Relaxed structures: Ag2SnTiS4

Films of Ag2SnTiS4 were cut with (010) or (110) faces. Each has the bulk's composition, and bare surfaces. Indices refer to the conventional cell of the ordered crystal (Pmn21). The in-plane lattice was held at the bulk's, and all atoms relaxed.

Ag2SnTiS4 (Pmn21), relaxed in PBEsol (our DFT code):
{"group": "Pmn2_1", "cell": {"a": 8.849, "b": 6.527, "c": 6.386}, "sites": [["Ag", "4b", 0.2484, 0.1991, 0.5015], ["S", "2a", 0, 0.3433, 0.6254], ["S", "2a", 0, 0.66, 0.1097], ["S", "4b", 0.203, 0.1682, 0.1145], ["Sn", "2a", 0, 0.7336, 0.5233], ["Ti", "2a", 0, 0.3331, 0.9885]]}

Ag2SnTiS4 (Pmn21), relaxed in r2SCAN+D3(BJ) (our DFT code):
{"group": "Pmn2_1", "cell": {"a": 9.054, "b": 6.496, "c": 6.315}, "sites": [["Ag", "4b", 0.2458, 0.2065, 0.5027], ["S", "2a", 0, 0.3626, 0.6237], ["S", "2a", 0, 0.6692, 0.1192], ["S", "4b", 0.2014, 0.175, 0.1051], ["Sn", "2a", 0, 0.7541, 0.5301], ["Ti", "2a", 0, 0.342, 0.9902]]}

Ag2SnTiS4 (Pmn21), relaxed in LDA (CP2K):
{"group": "Pmn2_1", "cell": {"a": 8.766, "b": 6.439, "c": 6.347}, "sites": [["Ag", "4b", 0.2485, 0.2026, 0.4989], ["S", "2a", 0, 0.3459, 0.625], ["S", "2a", 0, 0.6612, 0.1143], ["S", "4b", 0.2019, 0.1661, 0.1142], ["Sn", "2a", 0, 0.738, 0.5258], ["Ti", "2a", 0, 0.3347, 0.9877]]}

The (010) surface of Ag2SnTiS4 (Pmn21), 13.1 Å film, relaxed in HSE06 (our DFT code):
32
Lattice="6.4324 0 0 0 9.0328 0 0 0 23.8582" pbc="T T F"
S 0.616 1.808 6.381
S 0.616 7.225 6.381
Sn 0.211 4.516 7.039
Ag 2.936 2.174 7.19
Ag 2.936 6.858 7.19
S 3.923 4.516 7.442
Ti 0.044 0 7.535
S 4.143 0 7.754
S 0.887 4.516 9.596
Ti 3.2 4.516 9.63
S 0.882 0 9.685
Sn 3.481 0 10.266
Ag 0.053 2.247 10.608
Ag 0.053 6.786 10.608
S 3.955 2.723 10.723
S 3.955 6.31 10.723
S 0.739 1.794 13.135
S 0.739 7.239 13.135
Ag 3.27 2.27 13.25
Ag 3.27 6.763 13.25
Sn 0.264 4.516 13.592
Ti 6.416 0 14.228
S 4.098 4.516 14.173
S 4.103 0 14.262
S 0.927 4.516 16.105
Ti 3.26 4.516 16.323
S 0.707 0 16.416
Ag 6.152 2.342 16.668
Ag 6.152 6.691 16.668
Sn 3.428 0 16.819
S 3.833 2.708 17.477
S 3.833 6.325 17.477

The (010) surface of Ag2SnTiS4 (Pmn21), 13.1 Å film, relaxed in PBEsol (our DFT code):
32
Lattice="6.3858 0 0 0 8.8486 0 0 0 23.8582" pbc="T T F"
S 0.634 1.811 6.464
S 0.634 7.037 6.464
Sn 0.166 4.424 7.228
Ag 2.831 2.099 7.477
S 3.798 4.424 7.485
Ag 2.831 6.75 7.477
Ti 0.088 0 7.646
S 4.138 0 7.849
Ti 3.15 4.424 9.684
S 0.932 0 9.788
S 0.844 4.424 9.796
Sn 3.543 0 10.392
Ag 0.048 2.162 10.646
Ag 0.048 6.687 10.646
S 3.987 2.663 10.783
S 3.987 6.186 10.783
S 0.794 1.762 13.075
S 0.794 7.087 13.075
Ag 3.241 2.262 13.213
Ag 3.241 6.586 13.213
Sn 0.35 4.424 13.466
S 4.037 0 14.062
S 4.125 4.424 14.07
Ti 6.343 0 14.174
S 0.945 4.424 16.01
Ti 3.281 4.424 16.212
S 0.605 0 16.374
Ag 6.024 2.325 16.381
Ag 6.024 6.523 16.381
Sn 3.359 0 16.631
S 3.827 2.613 17.394
S 3.827 6.236 17.394

The (010) surface of Ag2SnTiS4 (Pmn21), 13.1 Å film, relaxed in r2SCAN (our DFT code):
32
Lattice="6.3935 0 0 0 9.0522 0 0 0 23.8582" pbc="T T F"
S 0.628 1.818 6.468
S 0.628 7.234 6.468
Sn 0.204 4.526 7.02
Ag 2.915 2.18 7.343
Ag 2.915 6.872 7.343
S 3.901 4.526 7.438
Ti 0.056 0 7.63
S 4.114 0 7.859
S 0.843 4.526 9.588
Ti 3.165 4.526 9.63
S 0.903 0 9.783
Sn 3.489 0 10.383
Ag 0.046 2.263 10.6
Ag 0.046 6.789 10.6
S 3.923 2.725 10.738
S 3.923 6.327 10.738
S 0.726 1.801 13.12
S 0.726 7.252 13.12
Ag 3.243 2.263 13.259
Ag 3.243 6.789 13.259
Sn 0.293 4.526 13.476
S 4.1 4.526 14.075
Ti 6.362 0 14.228
S 4.04 0 14.271
S 0.918 4.526 15.999
Ti 3.253 4.526 16.228
S 0.704 0 16.42
Ag 6.112 2.346 16.515
Ag 6.112 6.706 16.515
Sn 3.401 0 16.838
S 3.825 2.708 17.39
S 3.825 6.344 17.39

The (010) surface of Ag2SnTiS4 (Pmn21), 13.1 Å film, relaxed in r2SCAN+D3(BJ) (our DFT code):
32
Lattice="6.3157 0 0 0 9.0536 0 0 0 23.8582" pbc="T T F"
S 0.618 1.816 6.525
S 0.618 7.238 6.525
Sn 0.202 4.527 7.013
S 3.836 4.527 7.448
Ag 2.878 2.165 7.461
Ag 2.878 6.888 7.461
Ti 0.087 0 7.705
S 4.082 0 7.959
S 0.792 4.527 9.585
Ti 3.105 4.527 9.635
S 0.933 0 9.855
Sn 3.502 0 10.484
Ag 0.041 2.261 10.588
Ag 0.041 6.792 10.588
S 3.851 2.728 10.747
S 3.851 6.326 10.747
S 0.693 1.799 13.112
S 0.693 7.255 13.112
Ag 3.199 2.265 13.27
Ag 3.199 6.788 13.27
Sn 0.344 4.527 13.375
S 4.091 4.527 14.004
Ti 6.263 0 14.224
S 3.95 0 14.273
S 0.924 4.527 15.9
Ti 3.245 4.527 16.153
S 0.678 0 16.41
Ag 6.036 2.361 16.397
Ag 6.036 6.692 16.397
Sn 3.36 0 16.845
S 3.776 2.711 17.333
S 3.776 6.342 17.333

The (010) surface of Ag2SnTiS4 (Pmn21), 13.1 Å film, relaxed in LDA (CP2K):
32
Lattice="6.3482 0 0 0 8.7659 0 0 0 23.8582" pbc="T T F"
S 0.652 1.791 6.545
S 0.652 6.975 6.545
Sn 0.128 4.383 7.268
S 3.763 4.383 7.516
Ag 2.815 2.06 7.593
Ag 2.815 6.706 7.593
Ti 0.131 0 7.739
S 4.159 0 7.923
Ti 3.096 4.383 9.691
S 0.805 4.383 9.813
S 0.99 0 9.854
Sn 3.598 0 10.448
Ag 0.004 2.128 10.637
Ag 0.004 6.638 10.637
S 3.931 2.653 10.811
S 3.931 6.113 10.811
S 0.757 1.73 13.047
S 0.757 7.036 13.047
Ag 3.178 2.255 13.221
Ag 3.178 6.511 13.221
Sn 0.424 4.383 13.411
S 3.979 0 14.045
S 4.164 4.383 14.004
Ti 6.27 0 14.168
S 0.985 4.383 15.935
Ti 3.305 4.383 16.119
S 0.589 0 16.342
Ag 5.989 2.323 16.266
Ag 5.989 6.443 16.266
Sn 3.302 0 16.591
S 3.826 2.592 17.313
S 3.826 6.174 17.313

The (110) surface of Ag2SnTiS4 (Pmn21), 10.5 Å film, relaxed in HSE06 (our DFT code):
32
Lattice="11.2615 0 0 0 6.4324 0 0 0 23.3333" pbc="T T F"
Sn 8.716 0.11 6.434
S 8.758 3.959 6.867
S 6.316 0.554 7.265
Ag 6.714 2.927 7.915
S 0.941 3.835 8.227
Ti 10.112 3.227 8.542
S 10.016 0.906 8.555
Ag 1.057 6.271 8.637
S 3.317 0.815 9.214
Ti 5.365 0.027 9.272
S 5.252 4.157 9.56
Ag 2.762 3.225 9.947
S 9.24 3.94 10.542
Ag 8.868 0.056 10.729
S 6.479 0.846 11.115
Sn 6.807 3.469 11.53
Sn 1.449 0.253 11.803
S 1.777 4.062 12.218
Ag 10.649 3.272 12.604
S 10.277 0.724 12.791
Ag 5.493 0.009 13.386
S 3.003 0.941 13.773
Ti 2.89 3.243 14.061
S 4.938 4.031 14.119
Ag 7.198 3.055 14.696
Ti 9.405 0.011 14.791
S 9.5 4.122 14.778
S 7.315 0.619 15.106
Ag 1.542 6.144 15.419
S 1.939 3.771 16.068
S 10.759 0.742 16.466
Sn 10.801 3.326 16.899

The (110) surface of Ag2SnTiS4 (Pmn21), 10.5 Å film, relaxed in PBEsol (our DFT code):
32
Lattice="10.9954 0 0 0 6.3858 0 0 0 23.3333" pbc="T T F"
Sn 8.469 0.227 6.667
S 8.541 3.991 6.946
S 6.063 0.62 7.483
Ag 6.695 2.904 8.14
S 1.12 3.723 8.06
Ti 9.976 3.333 8.592
Ag 0.693 5.967 8.735
S 9.724 1.013 8.821
S 2.991 0.618 9.416
Ti 5.14 6.355 9.459
S 5.119 4.055 9.67
Ag 2.758 3.063 9.814
S 9.22 4.18 10.54
Ag 8.452 0.148 10.881
S 6.137 0.812 11.327
Sn 1.358 0.232 11.665
Sn 6.702 3.425 11.669
S 1.923 4.005 12.007
Ag 10.604 3.341 12.452
S 9.835 0.987 12.793
Ag 5.303 6.256 13.519
S 2.941 0.862 13.663
Ti 2.92 3.162 13.875
S 5.069 3.811 13.917
S 9.332 4.205 14.512
Ag 7.368 2.774 14.598
Ti 9.079 0.14 14.742
Ag 1.365 6.097 15.193
S 6.94 0.53 15.273
S 1.997 3.813 15.85
S 10.514 0.799 16.387
Sn 10.587 3.42 16.667

The (110) surface of Ag2SnTiS4 (Pmn21), 10.5 Å film, relaxed in r2SCAN (our DFT code):
32
Lattice="11.21 0 0 0 6.3935 0 0 0 23.3333" pbc="T T F"
Sn 8.73 0.084 6.437
S 8.695 3.908 6.895
S 6.336 0.544 7.256
Ag 6.693 2.871 8.028
S 0.97 3.815 8.237
S 9.972 0.875 8.601
Ti 10.078 3.198 8.565
Ag 1.049 6.216 8.762
S 3.309 0.845 9.159
Ti 5.363 0.049 9.271
S 5.227 4.139 9.611
Ag 2.752 3.203 9.971
S 9.216 3.927 10.571
Ag 8.779 0.049 10.74
S 6.439 0.884 11.144
Sn 6.799 3.484 11.584
Sn 1.419 0.288 11.749
S 1.778 4.08 12.189
Ag 10.648 3.246 12.593
S 10.212 0.73 12.762
Ag 5.465 0.007 13.362
S 2.991 0.943 13.722
Ti 2.855 3.246 14.062
S 4.909 4.042 14.174
Ag 7.168 3.02 14.571
S 9.455 4.072 14.732
Ti 9.35 0.001 14.769
S 7.247 0.619 15.096
Ag 1.525 6.068 15.306
S 1.881 3.741 16.077
S 10.733 0.711 16.439
Sn 10.697 3.28 16.896

The (110) surface of Ag2SnTiS4 (Pmn21), 10.5 Å film, relaxed in r2SCAN+D3(BJ) (our DFT code):
32
Lattice="11.1434 0 0 0 6.3157 0 0 0 23.3333" pbc="T T F"
Sn 8.638 0.105 6.45
S 8.631 3.851 6.889
S 6.249 0.535 7.303
Ag 6.668 2.844 8.102
S 1.026 3.702 8.118
Ti 10.053 3.169 8.539
S 9.881 0.856 8.62
Ag 0.983 6.07 8.725
Ti 5.315 0.06 9.334
S 3.23 0.784 9.251
S 5.2 4.085 9.686
Ag 2.72 3.178 9.954
S 9.233 3.901 10.546
Ag 8.68 0.057 10.762
S 6.382 0.923 11.192
Sn 6.804 3.51 11.644
Sn 1.365 0.353 11.689
S 1.787 4.081 12.141
Ag 10.632 3.215 12.571
S 10.079 0.743 12.787
Ag 5.449 0.02 13.379
S 2.968 0.927 13.647
Ti 2.854 3.217 13.999
S 4.938 3.942 14.082
Ag 7.186 2.912 14.609
S 9.431 4.014 14.713
Ti 9.259 0.011 14.794
S 7.143 0.544 15.215
Ag 1.5 6.001 15.231
S 1.92 3.693 16.03
S 10.681 0.693 16.444
Sn 10.675 3.263 16.883

The (110) surface of Ag2SnTiS4 (Pmn21), 10.5 Å film, relaxed in LDA (CP2K):
32
Lattice="10.8775 0 0 0 6.3482 0 0 0 23.3333" pbc="T T F"
Sn 8.44 0.155 6.713
S 8.425 3.914 7.032
S 6.042 0.597 7.452
S 1.104 3.685 8.148
Ag 6.583 2.834 8.246
Ti 9.858 3.275 8.658
Ag 0.721 5.935 8.787
S 9.617 0.976 8.88
S 3 0.663 9.318
Ti 5.122 0.026 9.438
S 5.045 4.09 9.689
Ag 2.725 3.047 9.911
S 9.096 4.109 10.597
Ag 8.311 0.089 10.892
S 6.067 0.91 11.304
Sn 1.367 0.343 11.644
Sn 6.607 3.517 11.69
S 1.907 4.084 12.029
Ag 10.54 3.263 12.441
S 9.756 0.935 12.736
Ag 5.248 6.221 13.422
S 2.929 0.916 13.644
Ti 2.852 3.2 13.895
S 4.973 3.837 14.015
Ag 7.253 2.761 14.547
S 9.235 4.15 14.453
Ti 8.993 0.101 14.676
Ag 1.391 6.008 15.088
S 6.87 0.511 15.185
S 1.932 3.771 15.881
S 10.426 0.74 16.302
Sn 10.412 3.329 16.621
